Relaxed structures: Ge2Si3

In Ge2Si3, one Ge atom in 12 (next to 3 Ge and 1 Si) was replaced by P, In or Sb. All runs used one cell of 30 atoms, in which the atoms and the lattice relaxed.

Ge2Si3 (C2/m), relaxed in r2SCAN (VASP):
{"group": "C2/m", "cell": {"a": 6.772, "b": 3.912, "c": 16.102, "beta": 98.03}, "sites": [["Ge", "4i", 0.0253, 0.5, 0.5766], ["Ge", "4i", 0.1235, 0, 0.3694], ["Si", "4i", 0.0731, 0, 0.219], ["Si", "4i", 0.1746, 0.5, 0.0239], ["Si", "4i", 0.224, 0.5, 0.1716]]}

Ge2Si3 (C2/m), relaxed in PBEsol (GPAW):
{"group": "C2/m", "cell": {"a": 6.779, "b": 3.916, "c": 16.113, "beta": 98.02}, "sites": [["Ge", "4i", 0.0255, 0.5, 0.5767], ["Ge", "4i", 0.1231, 0, 0.3691], ["Si", "4i", 0.0729, 0, 0.2185], ["Si", "4i", 0.1746, 0.5, 0.0237], ["Si", "4i", 0.2239, 0.5, 0.1714]]}

P substituting for Ge (next to 3 Ge and 1 Si) in Ge2Si3 (C2/m), 1 in 12, relaxed in r2SCAN (VASP):
30
Lattice="0.0095 6.7605 -0.0148 5.8689 3.3884 -0.0295 -1.896 -1.0946 -15.8483" pbc="T T T"
Si 0.066 0.038 -15.491
Si 2.011 3.421 -15.519
Si 3.978 6.791 -15.533
Si 2.005 3.414 -13.165
Si 3.969 6.79 -13.18
Si 0.054 0.031 -13.133
Si 0.057 2.291 -12.404
Si 3.963 2.288 -12.435
Si 2.023 5.664 -12.418
Ge 0.046 2.292 -10.004
Ge 3.945 2.278 -10.035
Ge 2.018 5.655 -10.019
Ge 1.989 1.149 -9.158
Ge 3.984 4.525 -9.167
Ge 0.051 4.56 -9.153
Ge 1.95 1.126 -6.709
Ge 3.964 4.502 -6.717
Ge 0.021 4.553 -6.702
P 0.027 0.016 -5.837
Ge 1.983 3.398 -5.827
Ge 3.944 6.779 -5.842
Si -0.001 0 -3.513
Si 1.963 3.385 -3.451
Si 3.923 6.768 -3.466
Si 3.922 2.264 -2.753
Si 1.964 5.645 -2.758
Si 0.011 2.251 -2.743
Si -0.001 2.234 -0.387
Si 3.917 2.261 -0.398
Si 1.944 5.643 -0.401

P substituting for Ge (next to 3 Ge and 1 Si) in Ge2Si3 (C2/m), 1 in 12, relaxed in PBEsol (GPAW):
30
Lattice="0.0102 6.767 -0.0147 5.8758 3.3924 -0.0294 -1.8984 -1.0961 -15.8529" pbc="T T T"
Si 0.067 0.039 -15.499
Si 2.011 3.425 -15.528
Si 3.982 6.796 -15.543
Si 2.006 3.418 -13.175
Si 3.974 6.795 -13.19
Si 0.054 0.031 -13.139
Si 3.967 2.29 -12.452
Si 0.058 2.294 -12.416
Si 2.026 5.67 -12.43
Ge 0.046 2.296 -10.011
Ge 3.948 2.28 -10.045
Ge 2.021 5.659 -10.026
Ge 1.991 1.149 -9.16
Ge 3.989 4.529 -9.171
Ge 0.051 4.565 -9.156
Ge 1.953 1.128 -6.708
Ge 3.969 4.506 -6.717
Ge 0.021 4.559 -6.702
P 0.029 0.017 -5.835
Ge 1.985 3.403 -5.819
Ge 3.95 6.785 -5.834
Si 0 0 -3.51
Si 3.928 6.774 -3.453
Si 1.965 3.389 -3.438
Si 3.929 2.268 -2.751
Si 1.965 5.652 -2.755
Si 0.012 2.251 -2.74
Si -0.001 2.233 -0.384
Si 3.922 2.265 -0.396
Si 1.944 5.649 -0.399

In substituting for Ge (next to 3 Ge and 1 Si) in Ge2Si3 (C2/m), 1 in 12, relaxed in r2SCAN (VASP):
30
Lattice="-0.0022 6.795 -0.0007 5.8813 3.3956 -0.0014 -1.9574 -1.1301 -16.0868" pbc="T T T"
Si -0.006 -0.003 -15.699
Si 1.972 3.394 -15.687
Si 3.923 6.806 -15.688
Si -0.004 -0.002 -13.347
Si 1.967 3.395 -13.327
Si 3.921 6.801 -13.328
Si 0.001 2.258 -12.59
Si 3.93 2.269 -12.575
Si 1.953 5.667 -12.591
Ge 0.001 2.248 -10.188
Ge 3.938 2.274 -10.177
Ge 1.945 5.672 -10.188
Ge 1.983 1.145 -9.31
Ge 0.002 4.503 -9.311
Ge 3.898 4.545 -9.312
Ge 2.036 1.176 -6.882
Ge 0.002 4.443 -6.883
Ge 3.846 4.575 -6.883
In -0.001 -0.001 -5.878
Ge 1.962 3.396 -5.945
Ge 3.92 6.796 -5.946
Si 1.961 3.397 -3.513
Si 3.92 6.795 -3.514
Si 0.003 0.001 -3.354
Si -0.001 2.278 -2.714
Si 3.913 2.259 -2.715
Si 1.971 5.655 -2.715
Si -0.002 2.285 -0.356
Si 3.906 2.255 -0.357
Si 1.976 5.651 -0.357

In substituting for Ge (next to 3 Ge and 1 Si) in Ge2Si3 (C2/m), 1 in 12, relaxed in PBEsol (GPAW):
30
Lattice="-0.003 6.7984 -0.0011 5.8831 3.3966 -0.0023 -1.9563 -1.1295 -16.0921" pbc="T T T"
Si -0.006 -0.003 -15.71
Si 1.976 3.395 -15.696
Si 3.925 6.812 -15.697
Si -0.003 -0.002 -13.357
Si 1.969 3.397 -13.336
Si 3.923 6.805 -13.337
Si 0.001 2.259 -12.604
Si 3.932 2.27 -12.586
Si 1.954 5.67 -12.606
Ge 0.002 2.249 -10.197
Ge 3.942 2.276 -10.185
Ge 1.946 5.675 -10.198
Ge 1.984 1.146 -9.314
Ge 0.003 4.505 -9.314
Ge 3.9 4.548 -9.315
Ge 2.026 1.17 -6.88
Ge 0.002 4.457 -6.88
Ge 3.858 4.572 -6.881
In -0.002 -0.001 -5.869
Ge 1.963 3.398 -5.944
Ge 3.921 6.8 -5.945
Si 1.963 3.399 -3.51
Si 3.922 6.799 -3.511
Si 0.003 0.002 -3.349
Si 0 2.282 -2.713
Si 3.913 2.259 -2.714
Si 1.973 5.657 -2.714
Si -0.002 2.288 -0.355
Si 3.907 2.256 -0.356
Si 1.977 5.653 -0.356

Sb substituting for Ge (next to 3 Ge and 1 Si) in Ge2Si3 (C2/m), 1 in 12, relaxed in r2SCAN (VASP):
30
Lattice="0.0076 6.794 -0.0285 5.8952 3.4036 -0.057 -1.8487 -1.0673 -16.0436" pbc="T T T"
Si 0.106 0.061 -15.678
Si 2.081 3.461 -15.701
Si 4.045 6.866 -15.73
Si 4.035 6.858 -13.373
Si 0.098 0.057 -13.324
Si 2.069 3.456 -13.345
Si 0.108 2.322 -12.592
Si 4.039 2.332 -12.616
Si 2.073 5.726 -12.621
Ge 0.09 2.314 -10.191
Ge 4.024 2.323 -10.217
Ge 2.057 5.715 -10.219
Ge 2.067 1.193 -9.352
Ge 4.023 4.592 -9.37
Ge 0.101 4.578 -9.341
Ge 2.145 1.238 -6.908
Ge 0.047 4.405 -6.895
Ge 3.846 4.632 -6.923
Sb 0.058 0.034 -5.912
Ge 2.018 3.428 -5.904
Ge 3.986 6.828 -5.932
Si 1.965 3.396 -3.497
Si 3.931 6.797 -3.526
Si -0.008 -0.004 -3.324
Si 0.003 2.288 -2.71
Si 3.911 2.258 -2.737
Si 1.991 5.653 -2.739
Si -0.011 2.265 -0.355
Si 3.913 2.259 -0.381
Si 1.963 5.652 -0.384
